Relaxed structures: CoNi4Ru2Al4

Shear strain was applied to CoNi4Ru2Al4 between [11-20] and [1-100]. The strain is the decrease of the right angle between them, in hundredths of a radian. Indices refer to the conventional cell of the ordered crystal (P3m1). Only the atoms relaxed in the strained cells.

CoNi4Ru2Al4 (P3m1), +0.75% shear strain between [11-20] and [1-100], spin-polarized, relaxed in PBEsol:
11
Lattice="2.0294 3.5 0 2.0033 -3.4849 0 0 0 -9.8141" pbc="T T T"
Al 2.029 -1.156 -9.663
Ru 0.012 0 -8.64
Al 2.029 1.172 -7.815
Ni 2.019 -1.157 -7.025
Ni 0.003 0 -6.157
Ru 2.017 1.172 -5.338
Al 2.003 -1.157 -4.547
Ni 4.024 0.015 -3.662
Al 2.014 1.172 -2.623
Co 2 -1.157 -2.171
Ni 4.025 0.015 -1.244

CoNi4Ru2Al4 (P3m1), +1.5% shear strain between [11-20] and [1-100], spin-polarized, relaxed in PBEsol:
11
Lattice="2.0425 3.5075 0 1.9902 -3.4773 0 0 0 -9.8141" pbc="T T T"
Al 2.042 -1.149 -9.663
Ru 0.024 0.001 -8.64
Al 2.042 1.18 -7.815
Ni 2.021 -1.149 -7.025
Ni 0.005 0 -6.157
Ru 2.017 1.179 -5.338
Al 1.99 -1.149 -4.547
Ni 4.015 0.03 -3.662
Al 2.012 1.179 -2.623
Co 1.984 -1.149 -2.171
Ni 4.018 0.031 -1.244

CoNi4Ru2Al4 (P3m1), +2.25% shear strain between [11-20] and [1-100], spin-polarized, relaxed in PBEsol:
11
Lattice="2.0556 3.5151 0 1.9771 -3.4697 0 0 0 -9.8141" pbc="T T T"
Al 2.056 -1.141 -9.663
Ru 0.036 0.001 -8.64
Al 2.055 1.188 -7.814
Ni 2.023 -1.141 -7.025
Ni 0.008 0 -6.157
Ru 2.018 1.186 -5.338
Al 1.977 -1.143 -4.547
Ni 4.007 0.044 -3.662
Al 2.009 1.186 -2.623
Co 1.968 -1.143 -2.171
Ni 4.011 0.046 -1.244
